Relaxed structures: Au4Ag2In3

In Au4Ag2In3, every In atom was replaced by Cd, Sn or Bi. Each began in the structure of Au4Ag2In3, and the atoms and the lattice relaxed within its symmetry.

Au4Ag2In3 (C2/m), relaxed in TM (VASP) (doubtful: it relaxed to a cell whose proportions differ from the given one's by over 8%):
{"group": "C2/m", "cell": {"a": 9.453, "b": 3.117, "c": 11.718, "beta": 102.03}, "sites": [["Ag", "4i", 0.1184, 0.5, 0.222], ["Au", "4i", 0.1263, 0, 0.4383], ["Au", "4i", 0.1925, 0.5, 0.8942], ["In", "2a", 0, 0, 0], ["In", "4i", 0.121, 0.5, 0.6545]]}

Au4Ag2In3 (C2/m), relaxed in r2SCAN (our DFT code):
{"group": "C2/m", "cell": {"a": 9.362, "b": 3.413, "c": 11.257, "beta": 100.32}, "sites": [["Ag", "4i", 0.1272, 0.5, 0.2218], ["Au", "4i", 0.1273, 0, 0.4371], ["Au", "4i", 0.1896, 0.5, 0.8962], ["In", "2a", 0, 0, 0], ["In", "4i", 0.1129, 0.5, 0.6501]]}

Au4Ag2In3 (C2/m), relaxed in HSEsol+SOC (our DFT code):
{"group": "C2/m", "cell": {"a": 9.32, "b": 3.254, "c": 11.313, "beta": 100.85}, "sites": [["Ag", "4i", 0.1255, 0.5, 0.2236], ["Au", "4i", 0.1283, 0, 0.4397], ["Au", "4i", 0.1915, 0.5, 0.8959], ["In", "2a", 0, 0, 0], ["In", "4i", 0.1147, 0.5, 0.6517]]}

Au4Ag2In3 (C2/m), relaxed in HSE06 (our DFT code):
{"group": "C2/m", "cell": {"a": 9.454, "b": 3.326, "c": 11.453, "beta": 100.86}, "sites": [["Ag", "4i", 0.1258, 0.5, 0.2236], ["Au", "4i", 0.1281, 0, 0.4395], ["Au", "4i", 0.1905, 0.5, 0.8957], ["In", "2a", 0, 0, 0], ["In", "4i", 0.1145, 0.5, 0.651]]}

Au4Ag2In3 (C2/m), relaxed in vdW-DF-cx (SIESTA) (doubtful: it relaxed to a cell whose proportions differ from the given one's by over 8%):
{"group": "C2/m", "cell": {"a": 9.535, "b": 3.142, "c": 11.807, "beta": 101.9}, "sites": [["Ag", "4i", 0.1174, 0.5, 0.2218], ["Au", "4i", 0.1274, 0, 0.4382], ["Au", "4i", 0.1942, 0.5, 0.8939], ["In", "2a", 0, 0, 0], ["In", "4i", 0.1201, 0.5, 0.6544]]}

Au4Ag2Cd3 (C2/m), relaxed in PBEsol (our DFT code):
{"group": "C2/m", "cell": {"a": 9.517, "b": 2.908, "c": 11.965, "beta": 102.39}, "sites": [["Ag", "4i", 0.1072, 0.5, 0.2215], ["Au", "4i", 0.1219, 0, 0.4386], ["Au", "4i", 0.1964, 0.5, 0.892], ["Cd", "2a", 0, 0, 0], ["Cd", "4i", 0.1321, 0.5, 0.6562]]}

Au4Ag2Cd3 (C2/m), relaxed in r2SCAN (our DFT code):
{"group": "C2/m", "cell": {"a": 9.624, "b": 2.962, "c": 12.041, "beta": 102.67}, "sites": [["Ag", "4i", 0.1113, 0.5, 0.221], ["Au", "4i", 0.1228, 0, 0.437], ["Au", "4i", 0.1932, 0.5, 0.8914], ["Cd", "2a", 0, 0, 0], ["Cd", "4i", 0.1294, 0.5, 0.6546]]}

Au4Ag2Cd3 (C2/m), relaxed in HSE06 (our DFT code):
{"group": "C2/m", "cell": {"a": 9.654, "b": 2.953, "c": 12.137, "beta": 102.28}, "sites": [["Ag", "4i", 0.1081, 0.5, 0.222], ["Au", "4i", 0.1222, 0, 0.4392], ["Au", "4i", 0.1962, 0.5, 0.8922], ["Cd", "2a", 0, 0, 0], ["Cd", "4i", 0.1311, 0.5, 0.6557]]}

Au4Ag2Cd3 (C2/m), relaxed in vdW-DF-cx (SIESTA):
{"group": "C2/m", "cell": {"a": 9.591, "b": 2.92, "c": 12.049, "beta": 102.45}, "sites": [["Ag", "4i", 0.1051, 0.5, 0.2215], ["Au", "4i", 0.1211, 0, 0.439], ["Au", "4i", 0.1975, 0.5, 0.8919], ["Cd", "2a", 0, 0, 0], ["Cd", "4i", 0.1336, 0.5, 0.6562]]}

Au4Ag2Sn3 (C2/m), unstable to distortion according to a learned potential, relaxed in TM (VASP):
{"group": "C2/m", "cell": {"a": 9.324, "b": 3.3, "c": 11.625, "beta": 102.15}, "sites": [["Ag", "4i", 0.1219, 0.5, 0.219], ["Au", "4i", 0.1301, 0, 0.436], ["Au", "4i", 0.1922, 0.5, 0.8953], ["Sn", "2a", 0, 0, 0], ["Sn", "4i", 0.115, 0.5, 0.6552]]}

Au4Ag2Sn3 (C2/m), unstable to distortion according to a learned potential, relaxed in HSEsol+SOC (our DFT code):
{"group": "C2/m", "cell": {"a": 9.076, "b": 3.415, "c": 11.489, "beta": 101.97}, "sites": [["Ag", "4i", 0.1258, 0.5, 0.2189], ["Au", "4i", 0.1298, 0, 0.4374], ["Au", "4i", 0.191, 0.5, 0.8962], ["Sn", "2a", 0, 0, 0], ["Sn", "4i", 0.1124, 0.5, 0.6544]]}

Au4Ag2Sn3 (C2/m), unstable to distortion according to a learned potential, relaxed in HSE06 (our DFT code):
{"group": "C2/m", "cell": {"a": 9.214, "b": 3.453, "c": 11.722, "beta": 102.09}, "sites": [["Ag", "4i", 0.1254, 0.5, 0.218], ["Au", "4i", 0.1298, 0, 0.4362], ["Au", "4i", 0.19, 0.5, 0.8952], ["Sn", "2a", 0, 0, 0], ["Sn", "4i", 0.1125, 0.5, 0.6541]]}

Au4Ag2Sn3 (C2/m), unstable to distortion according to a learned potential, relaxed in vdW-DF-cx (SIESTA) (doubtful: it relaxed to a cell whose proportions differ from the given one's by over 8%):
{"group": "C2/m", "cell": {"a": 9.736, "b": 3.245, "c": 11.649, "beta": 101.49}, "sites": [["Ag", "4i", 0.1189, 0.5, 0.2194], ["Au", "4i", 0.1339, 0, 0.4351], ["Au", "4i", 0.1972, 0.5, 0.8941], ["Sn", "2a", 0, 0, 0], ["Sn", "4i", 0.1114, 0.5, 0.6525]]}

Au4Ag2Bi3 (C2/m), relaxed in PBEsol (our DFT code):
{"group": "C2/m", "cell": {"a": 10.985, "b": 3.196, "c": 11.149, "beta": 99.32}, "sites": [["Ag", "4i", 0.1467, 0.5, 0.2214], ["Au", "4i", 0.1577, 0, 0.4294], ["Au", "4i", 0.2009, 0.5, 0.8996], ["Bi", "2a", 0, 0, 0], ["Bi", "4i", 0.0866, 0.5, 0.6526]]}

Au4Ag2Bi3 (C2/m), relaxed in HSE06 (our DFT code):
{"group": "C2/m", "cell": {"a": 11.155, "b": 3.185, "c": 11.394, "beta": 99.77}, "sites": [["Ag", "4i", 0.1443, 0.5, 0.2221], ["Au", "4i", 0.1543, 0, 0.4315], ["Au", "4i", 0.2002, 0.5, 0.8989], ["Bi", "2a", 0, 0, 0], ["Bi", "4i", 0.0916, 0.5, 0.6526]]}

Au4Ag2Bi3 (C2/m), relaxed in vdW-DF-cx (SIESTA):
{"group": "C2/m", "cell": {"a": 11.014, "b": 3.175, "c": 11.393, "beta": 99.26}, "sites": [["Ag", "4i", 0.1422, 0.5, 0.2212], ["Au", "4i", 0.155, 0, 0.4297], ["Au", "4i", 0.2021, 0.5, 0.8989], ["Bi", "2a", 0, 0, 0], ["Bi", "4i", 0.0899, 0.5, 0.6522]]}

Au4Ag2Bi3 (C2/m), held on the lattice of Au4Ag2In3, relaxed in PBEsol (our DFT code):
{"group": "C2/m", "cell": {"a": 9.343, "b": 3.272, "c": 11.353, "beta": 100.84}, "sites": [["Ag", "4i", 0.1318, 0.5, 0.2189], ["Au", "4i", 0.1399, 0, 0.4358], ["Au", "4i", 0.1957, 0.5, 0.8973], ["Bi", "2a", 0, 0, 0], ["Bi", "4i", 0.1037, 0.5, 0.6552]]}

Au4Ag2Bi3 (C2/m), held on the lattice of Au4Ag2In3, relaxed in r2SCAN (our DFT code):
{"group": "C2/m", "cell": {"a": 9.361, "b": 3.411, "c": 11.263, "beta": 100.32}, "sites": [["Ag", "4i", 0.1392, 0.5, 0.2176], ["Au", "4i", 0.1418, 0, 0.4344], ["Au", "4i", 0.1933, 0.5, 0.8986], ["Bi", "2a", 0, 0, 0], ["Bi", "4i", 0.0987, 0.5, 0.6545]]}

Au4Ag2Bi3 (C2/m), held on the lattice of Au4Ag2In3, relaxed in HSE06 (our DFT code):
{"group": "C2/m", "cell": {"a": 9.454, "b": 3.324, "c": 11.455, "beta": 100.85}, "sites": [["Ag", "4i", 0.1317, 0.5, 0.2182], ["Au", "4i", 0.1396, 0, 0.4363], ["Au", "4i", 0.1947, 0.5, 0.8976], ["Bi", "2a", 0, 0, 0], ["Bi", "4i", 0.1042, 0.5, 0.6551]]}

Au4Ag2Bi3 (C2/m), held on the lattice of Au4Ag2In3, relaxed in vdW-DF-cx (SIESTA) (doubtful: it relaxed to a cell whose proportions differ from the given one's by over 8%):
{"group": "C2/m", "cell": {"a": 9.537, "b": 3.141, "c": 11.804, "beta": 101.85}, "sites": [["Ag", "4i", 0.1206, 0.5, 0.2197], ["Au", "4i", 0.1375, 0, 0.437], ["Au", "4i", 0.1987, 0.5, 0.8951], ["Bi", "2a", 0, 0, 0], ["Bi", "4i", 0.1114, 0.5, 0.6565]]}
